Monoclinic Mn2Nb2VO8 from first principles

The starting structure is that of MnZn2Nb2O8 (C2/c), with Mn replaced by V, and Zn replaced by Mn.

VASP relaxed the atoms and the lattice in PBE+U, with PBE PAW potentials (O, V_pv, Mn_pv, Nb_pv), a 520 eV cutoff, Gaussian smearing of 0.05 eV, U = 3.25 eV on V d, U = 3.9 eV on Mn d and 4×4×4 k-points along the computed cell's own vectors. r2SCAN was run once at that geometry, with no U, from the same starting spins. The spins are collinear and spin–orbit coupling is left out, so no moment has an orbital part. An atom's moment is the part within a sphere round it, so the atoms' moments needn't add up to the cell's. In a test, such moments on V to Ni lay typically 0.2 to 0.4 μB from measured ordered moments. In a test, a search of spin orders like the one below ended with antiparallel spins for three in four known antiferromagnets, and with parallel ones for seven in eight ferromagnets.

Computing times, on virtual CPUs of a shared server
Method | k-points | Work | Runs | Total CPU time
PBE+U (VASP) | 4×4×4 | 1 cell of 26 atoms, relaxed | 6 | 6.1 h
r2SCAN (VASP) | 4×4×4 | 1 cell of 26 atoms, fixed geometry | 1 | 2 h
A total includes any relaxation, mostly from another method's geometry, and further runs for band edges, spin states, other properties or references, whose cells and meshes can differ.

The PBE+U formation energy is against the pure elements, each relaxed by the same method but with no U on V or Mn. It includes the fitted corrections of Wang et al. (2021) that the Materials Project uses: −0.687 eV for each O, −1.700 eV for each V and −1.668 eV for each Mn. In a test on known compounds, such values lay typically 0.05 eV per atom from measured enthalpies, and over 0.18 in one case of ten. It doesn't show whether the crystal is stable against other compounds.

The crystal is monoclinic (C2/c). Its 26-atom cell in extended XYZ format, in Å:
26
Lattice="9.706 -3.0814 0.0158 9.706 3.0814 0.0158 0.0053 0 5.3171" pbc="T T T"
O 11.067 2.381 2.231
O 8.347 2.381 0.46
O 8.35 -2.381 3.118
O 11.07 -2.381 4.889
O 10.842 0.802 4.822
O 8.578 0.802 3.185
O 8.576 -0.802 0.527
O 10.839 -0.802 2.163
O 3.543 -0.595 0.189
O 15.871 -0.595 2.501
O 13.364 -0.915 0.675
O 6.05 -0.915 2.015
O 6.053 0.915 4.673
O 13.367 0.915 3.334
O 3.546 0.595 2.848
O 15.874 0.595 5.16
V 9.71 -0.874 4.004
V 9.707 0.874 1.345
Mn 5.376 -0.93 4.002
Mn 14.044 -0.93 4.005
Mn 14.041 0.93 1.347
Mn 5.374 0.93 1.343
Nb 11.916 2.09 4.012
Nb 7.504 2.09 3.995
Nb 7.501 -2.09 1.337
Nb 11.914 -2.09 1.353

Spin moments in μB, in the same order of atoms:
PBE+U: 0.01 0.01 −0.01 −0.01 0.00 0.00 0.00 0.00 0.00 0.00 0.01 0.01 −0.01 −0.01 0.00 0.00 2.63 −2.63 −4.57 −4.57 4.57 4.57 0.00 0.00 0.00 0.00
r2SCAN: 0.01 0.01 −0.01 −0.01 0.00 0.00 0.00 0.00 0.02 0.02 0.02 0.02 −0.02 −0.02 −0.02 −0.02 2.51 −2.51 −4.47 −4.47 4.47 4.47 −0.01 −0.01 0.01 0.01

Net spin moment of the 26-atom cell: PBE+U gives 0.00 μB, r2SCAN gives 0.00 μB
Formation energy: PBE+U gives −2.627 eV/atom
Volume: PBE+U gives 12.23 Å³ per atom

In PBE+U the state given has antiparallel spins that cancel, and a gap at the computed k-points. Its spins started with sizes of 3 μB on V and 5 μB on Mn. The crystal was first relaxed from a start with parallel spins, and two other patterns of signs were then tried at that geometry. The lower lay 33 meV per atom of Mn or V below the first state, so it was relaxed in its turn and is the one given. The first had parallel spins, with a net moment of 26.00 μB for this cell. An order that wasn't tried may lie lower. The relaxation kept the symmetry of the atoms and their starting spins. Any distortions of under 0.02 Å were then averaged out.